Monoclinic Ti2Mo6Al from first principles

The starting structure is a calculated one from the Alexandria database (agm005661352).

Structure relaxed by r2SCAN in the program VASP. Also run on that structure: LDA (Quantum ESPRESSO). Relaxed separately: PBEsol (VASP) and the machine-learned potential MACE-MPA-0.

Computing times, on virtual CPUs of a shared AMD EPYC server
Method | k-points | One run
r2SCAN (VASP) | 7×7×6 | not given
r2SCAN (GPAW) | 7×7×6 | 16 min on 8 CPUs
PBEsol (VASP) | 7×7×6 | not given
LDA (Quantum ESPRESSO) | 7×7×6 | not given
v2-sregTM (VASP) | 7×7×6 | not given
r2SCAN+rVV10 (VASP) | 7×7×6 | not given
MACE-MPA-0 | n/a | under 1 s on 1 CPU
One run is the wall time to compute the 9-atom cell from scratch, at fixed geometry with those k-points, plus any analysis of its bands, orbitals and charges, which differs between methods.

The density of states is a broadened average over interpolated bands, and can be 20% or more from the value at the Fermi level itself.

The crystal is monoclinic (C2/m). Its primitive cell in JSON:
{"lattice_angstrom": [[6.5684, -2.2192, 0.0006], [6.5684, 2.2192, 0.0006], [-1.917, 0.0, 4.8333]], "species": ["Al", "Ti", "Ti", "Mo", "Mo", "Mo", "Mo", "Mo", "Mo"], "fractional": [[0.0, 0.0, 0.0], [0.1155, 0.1155, 0.5703], [0.8845, 0.8845, 0.4297], [0.225, 0.225, 0.1265], [0.775, 0.775, 0.8735], [0.3359, 0.3359, 0.6764], [0.6641, 0.6641, 0.3236], [0.4485, 0.4485, 0.2368], [0.5515, 0.5515, 0.7632]]}

Property | r2SCAN | PBEsol | MACE-MPA-0 | LDA
Formation energy (eV/atom) | −0.134 | −0.129 | −0.149 | n/a
Volume per atom (Å³) | 15.66 | 15.29 | 15.77 | n/a
Bulk modulus (GPa) | n/a | n/a | 224 | n/a
Density of states at E_F (states/eV per atom) | 0.75 | 0.82 | n/a | 0.84
Highest phonon at Γ (cm⁻¹) | n/a | 331 | 305 | n/a

It has no band gap in r2SCAN, and the states at the Fermi level are mainly Mo d and Ti d. The force field EAM disagrees on the bulk modulus, giving 166 GPa.

At 0 K, PBEsol finds no imaginary vibration at the zone centre.